Relaxed structures: Sr2CrVO6

One point defect at a time was put into Sr2CrVO6: Cr vacancy; Sr vacancy; B interstitial. The perfect cell has 40 atoms. Its lattice was held, and the atoms relaxed.

Sr2CrVO6 (Fm-3m), spin-polarized, relaxed in PBE (VASP):
{"group": "Fm-3m", "cell": {"a": 7.731}, "sites": [["Cr", "4a", 0, 0, 0], ["O", "24e", 0, 0, 0.2533], ["Sr", "8c", 0.25, 0.25, 0.25], ["V", "4b", 0, 0, 0.5]]}

A neutral Cr vacancy in Sr2CrVO6 (Fm-3m), 40-atom cell, spin-polarized, relaxed in PBE (VASP):
39
Lattice="-5.4668 -5.4668 0 -5.4668 5.4668 0 0 0 -7.7312" pbc="T T T"
O -4.183 -1.331 -7.652
O -6.862 -1.214 -7.673
Cr -5.48 -0.12 -7.723
O -6.863 -3.835 -7.646
O -9.402 -1.497 -7.631
V -8.035 2.65 -7.58
Sr -5.477 -2.815 -5.865
Sr -2.692 -0.006 -5.914
Sr -8.309 -0.061 -5.827
O -5.456 0.124 -5.778
O -8.059 2.707 -5.8
Sr -5.389 2.814 -5.826
O -2.756 2.621 -5.722
O -10.821 0.012 -5.602
O -6.702 -1.445 -3.957
O -3.989 -1.263 -3.973
O -4.137 -3.947 -3.935
O -9.419 -1.351 -3.851
V -5.548 -0.011 -3.864
V -0.222 -0.014 -3.874
Cr -2.818 2.74 -3.942
O -6.748 4.015 -3.89
Cr -2.827 -2.781 -3.803
O -6.905 1.227 -3.798
O -1.475 1.254 -3.819
O -4.217 1.447 -3.775
O -10.77 0.008 -2.152
O -2.739 -2.68 -2.039
O -5.465 -0.131 -1.976
O -8.14 -2.715 -1.942
Sr -2.799 -0.078 -1.936
Sr -8.296 -0.003 -1.853
Sr -5.499 2.879 -1.898
Sr -5.461 -2.867 -1.843
V -2.829 2.616 -0.17
O -3.931 -3.896 -0.088
O -1.61 -1.36 -0.129
O -4.063 1.328 -0.108
O -6.717 1.465 -0.068

A neutral Sr vacancy in Sr2CrVO6 (Fm-3m), 40-atom cell, spin-polarized, relaxed in PBE (VASP):
39
Lattice="-5.4668 -5.4668 0 -5.4668 5.4668 0 0 0 -7.7312" pbc="T T T"
O -9.573 -1.353 -7.713
O -1.379 -1.35 -7.711
O -6.843 1.357 -7.713
O -4.104 1.353 -7.713
V -8.054 -2.731 -7.609
V -2.887 -2.731 -7.622
Sr -8.21 0.008 -5.794
Sr -2.745 -0.003 -5.794
O -8.18 2.735 -5.836
Sr -5.477 2.735 -5.795
O -2.766 2.736 -5.834
O -5.475 0.03 -5.747
O -5.473 5.44 -5.747
V -5.479 -5.306 -3.968
V -5.481 -0.155 -3.967
O -9.555 -1.367 -3.873
O -1.389 -1.362 -3.873
O -6.855 1.365 -3.87
O -4.088 1.369 -3.873
O -6.826 -1.322 -3.84
O -4.126 -1.319 -3.839
O -9.591 1.322 -3.836
O -1.357 1.327 -3.842
Cr -8.153 2.735 -3.827
Cr -2.802 2.737 -3.815
O -5.476 -5.45 -1.92
O -8.19 -2.732 -1.942
Sr -5.471 -2.731 -1.921
O -2.756 -2.73 -1.933
Sr -8.208 0.006 -1.924
O -5.475 -0.014 -1.92
Sr -2.741 -0.001 -1.925
Sr -5.479 2.736 -1.923
O -6.889 -1.38 -0.015
O -4.064 -1.382 -0.014
Cr -5.47 0.053 -0.033
O -9.527 1.382 -0.018
O -1.42 1.388 -0.015
Cr -5.47 5.419 -0.032

A neutral B interstitial in Sr2CrVO6 (Fm-3m), 40-atom cell, spin-polarized, relaxed in PBE (VASP):
41
Lattice="-5.4668 -5.4668 0 -5.4668 5.4668 0 0 0 -7.7312" pbc="T T T"
O -4.512 -3.523 -7.716
B -4.899 -2.199 -7.716
O -6.212 -1.768 -7.716
O -3.933 -1.219 -7.716
O -9.192 -1.145 -7.716
Cr -0.06 0.043 -7.716
Cr -5.485 0.159 -7.716
O -7.145 1.061 -7.716
O -1.668 1.124 -7.717
O -4.324 1.653 -7.716
V -7.932 2.714 -7.716
V -2.837 2.664 -7.716
O -6.466 3.814 -7.716
O -8.156 2.736 -5.857
O -5.46 -5.449 -5.766
O -8.192 -2.73 -5.819
O -5.477 0.036 -5.769
Sr -8.208 -0.016 -5.672
Sr -2.758 -0.006 -5.683
Sr -5.428 2.754 -5.673
Sr -5.609 -2.839 -5.42
Cr -2.742 -2.739 -3.851
O -4.155 -1.381 -3.85
O -1.373 -1.356 -3.85
O -6.875 -1.331 -3.85
V -5.479 0.043 -3.851
O -9.573 1.323 -3.851
O -4.117 1.335 -3.851
O -1.423 1.3 -3.85
O -6.809 1.373 -3.851
Cr -2.781 2.729 -3.851
O -4.151 4.084 -3.851
V -5.48 5.393 -3.851
Sr -5.609 -2.839 -2.281
Sr -8.208 -0.016 -2.029
Sr -2.758 -0.006 -2.019
Sr -5.428 2.754 -2.029
O -5.459 -5.449 -1.935
O -8.192 -2.73 -1.882
O -5.477 0.037 -1.932
O -8.154 2.736 -1.844
